Relaxed structures: AuBiF4

In AuBiF4, every F atom was replaced by H or Cl. Each began in the structure of AuBiF4, and the atoms and the lattice relaxed within its symmetry.

AuBiF4 (Cmmm), unstable to distortion according to a learned potential, relaxed in r2SCAN+D3(BJ) (VASP):
{"group": "Cmmm", "cell": {"a": 7.334, "b": 8.081, "c": 3.776}, "sites": [["Au", "2c", 0, 0.5, 0.5], ["Bi", "2a", 0, 0, 0], ["F", "4g", 0.1958, 0.5, 0], ["F", "4j", 0, 0.1667, 0.5]]}

AuBiF4 (Cmmm), unstable to distortion according to a learned potential, relaxed in rev-vdW-DF2 (VASP):
{"group": "Cmmm", "cell": {"a": 7.415, "b": 8.217, "c": 3.777}, "sites": [["Au", "2c", 0, 0.5, 0.5], ["Bi", "2a", 0, 0, 0], ["F", "4g", 0.1968, 0.5, 0], ["F", "4j", 0, 0.1666, 0.5]]}

AuBiH4 (Cmmm), unstable to distortion according to a learned potential, relaxed in r2SCAN+D3(BJ) (VASP):
{"group": "Cmmm", "cell": {"a": 6.556, "b": 7.375, "c": 3.138}, "sites": [["Au", "2c", 0, 0.5, 0.5], ["Bi", "2a", 0, 0, 0], ["H", "4g", 0.1689, 0.5, 0], ["H", "4j", 0, 0.2689, 0.5]]}

AuBiH4 (Cmmm), unstable to distortion according to a learned potential, relaxed in rev-vdW-DF2 (VASP):
{"group": "Cmmm", "cell": {"a": 6.593, "b": 7.419, "c": 3.178}, "sites": [["Au", "2c", 0, 0.5, 0.5], ["Bi", "2a", 0, 0, 0], ["H", "4g", 0.1675, 0.5, 0], ["H", "4j", 0, 0.268, 0.5]]}

AuBiCl4 (Cmmm), unstable to distortion according to a learned potential, relaxed in r2SCAN+D3(BJ) (VASP):
{"group": "Cmmm", "cell": {"a": 8.781, "b": 9.752, "c": 3.996}, "sites": [["Au", "2c", 0, 0.5, 0.5], ["Bi", "2a", 0, 0, 0], ["Cl", "4g", 0.192, 0.5, 0], ["Cl", "4j", 0, 0.1931, 0.5]]}

AuBiCl4 (Cmmm), unstable to distortion according to a learned potential, relaxed in rev-vdW-DF2 (VASP):
{"group": "Cmmm", "cell": {"a": 8.818, "b": 9.777, "c": 4.008}, "sites": [["Au", "2c", 0, 0.5, 0.5], ["Bi", "2a", 0, 0, 0], ["Cl", "4g", 0.1912, 0.5, 0], ["Cl", "4j", 0, 0.1943, 0.5]]}
